Crystal record: Sn2Ge3Se4Te (I4mm)

The starting structure is that of GeSe (Fm-3m), with 2/5 of the Ge replaced by Sn and 1/5 of the Se replaced by Te in one ordered arrangement.

How was it computed?
LDA: plane-wave DFT (VASP), gave the structure
PET-MAD-S 1.6: machine-learned potential, relaxed for itself

Computing times, on virtual CPUs of a shared server
Method | k-points | One run
LDA (VASP) | 7×7×7 | 3.8 min on 2 CPUs
r2SCAN (VASP) | 7×7×7 | 8.2 min on 4 CPUs
PET-MAD-S 1.6 | n/a | under 1 s on 1 CPU
One run is the wall time to compute the 10-atom cell from scratch, at fixed geometry with those k-points, plus any analysis of its bands, orbitals and charges, which differs between methods.

A machine-learned potential finds that this structure, once disturbed, distorts and gains at least 13 meV per atom. Spin-orbit coupling is left out of the properties listed below, though the crystal holds Te.

Where are the atoms?
The crystal is tetragonal (I4mm). Its primitive cell in JSON:
{"lattice_angstrom": [[0.0, -4.074, 0.0], [-4.074, 0.0, 0.0], [2.037, -2.037, -14.5189]], "species": ["Ge", "Ge", "Ge", "Se", "Se", "Se", "Se", "Sn", "Sn", "Te"], "fractional": [[0.9934, 0.0066, 0.0131], [0.4029, 0.5971, 0.1942], [0.7963, 0.2037, 0.4074], [0.9047, 0.0953, 0.1906], [0.7061, 0.2939, 0.5879], [0.0996, 0.9004, 0.8007], [0.4989, 0.5011, 0.0021], [0.1969, 0.8031, 0.6062], [0.5948, 0.4052, 0.8104], [0.3063, 0.6937, 0.3874]]}

What is known of its stability?
At 0 K, PET-MAD-S 1.6 finds it unstable, with imaginary vibration at the zone centre (down to 109i cm⁻¹).

What does the calculation predict?
Method | Band gap (eV) | Formation energy (eV/atom) | Volume per atom (Å³)
LDA | 0.10 | −0.257 | 24.10
PET-MAD-S 1.6 | n/a | −0.207 | 25.83